Relaxed structures: Au3In

Films of Au3In were cut with (001) or (100) faces. Each has the bulk's composition, and bare surfaces. The in-plane lattice was held at the bulk's, and all atoms relaxed.

The (001) surface of Au3In (Pmmn), 10.2 Å film, relaxed in LDA (GPAW):
16
Lattice="4.6777 0 0 0 5.8705 0 0 0 21.5638" pbc="T T F"
In 0 0 6.603
Au 0 2.935 6.673
Au 2.339 1.472 7.18
Au 2.339 4.398 7.18
Au 0 1.474 9.181
Au 0 4.397 9.181
Au 2.339 0 9.765
In 2.339 2.935 9.858
In 0 0 11.706
Au 0 2.935 11.798
Au 2.339 1.462 12.383
Au 2.339 4.409 12.383
Au 0 1.463 14.383
Au 0 4.408 14.383
Au 2.339 0 14.891
In 2.339 2.935 14.961
